Crystal record: BaSr2V2O8 (R-3m)

The starting structure is that of Ba2SrV2O8 (R3m), with the Ba on one of its sites replaced by Sr.

VASP relaxed the atoms and the lattice in PBE+U, with PBE PAW potentials (O, V_pv, Sr_sv, Ba_sv_GW), a 520 eV cutoff, Gaussian smearing of 0.05 eV, U = 3.25 eV on V d and 5×5×5 k-points along the computed cell's own vectors. r2SCAN was run once at that geometry, with no U, from the same starting spins. The spins are collinear and spin–orbit coupling is left out, so no moment has an orbital part. An atom's moment is the part within a sphere round it, so the atoms' moments needn't add up to the cell's.

Computing times, on virtual CPUs of a shared Intel Xeon server
Method | k-points | Work | Runs | Total CPU time
PBE+U (VASP) | 5×5×5 | 1 cell of 13 atoms, relaxed | 5 | 2.6 h
r2SCAN (VASP) | 5×5×5 | 1 cell of 13 atoms, fixed geometry | 1 | 24 min
A total includes any relaxation, mostly from another method's geometry, and further runs for band edges, spin states, other properties or references, whose cells and meshes can differ.

A machine-learned potential finds that the relaxed structure, once disturbed, distorts and gains about 8 meV per atom or more. The PBE+U formation energy is against the pure elements, each relaxed by the same method but with no U on V. It includes the fitted corrections of Wang et al. (2021) that the Materials Project uses: −0.687 eV for each O and −1.700 eV for each V. In a test on known compounds, such values lay typically 0.05 eV per atom from measured enthalpies, and over 0.18 in one case of ten. It doesn't show whether the crystal is stable against other compounds.

The crystal is trigonal, R-3m (No. 166, hexagonal axes), with a = 5.756 Å, c = 20.609 Å. These and the sites are of the conventional cell, and the computed one has 13 atoms.

Element | Site | Position | Spin moment in PBE+U (μB) | Spin moment in r2SCAN (μB)
O | 6c | 0, 0, 0.3243 | 0.00 | 0.00
O | 18h | 0.1688, 0.3376, 0.1043 | 0.00 | 0.00
V | 6c | 0, 0, 0.4086 | 0.00 | 0.00
Sr | 6c | 0, 0, 0.2031 | 0.00 | 0.00
Ba | 3a | 0, 0, 0 | 0.00 | 0.00

Property | Method and value
Net spin moment of the 13-atom cell | PBE+U gives 0.00 μB, r2SCAN gives 0.01 μB
Formation energy | PBE+U gives −3.030 eV/atom
Volume | PBE+U gives 15.16 Å³ per atom

In PBE+U the state given has no atom with a moment of 0.1 μB or more, and a gap at the computed k-points. Its spins started with sizes of 3 μB on V. The crystal was first relaxed from a start with parallel spins, and two other patterns of signs were then tried at that geometry. Both ended with much the same moments as the first. An order that wasn't tried may lie lower. The relaxation kept the symmetry of the atoms and their starting spins. Any distortions of under 0.02 Å were then averaged out. The crystal started in the space group R3m and ended in R-3m.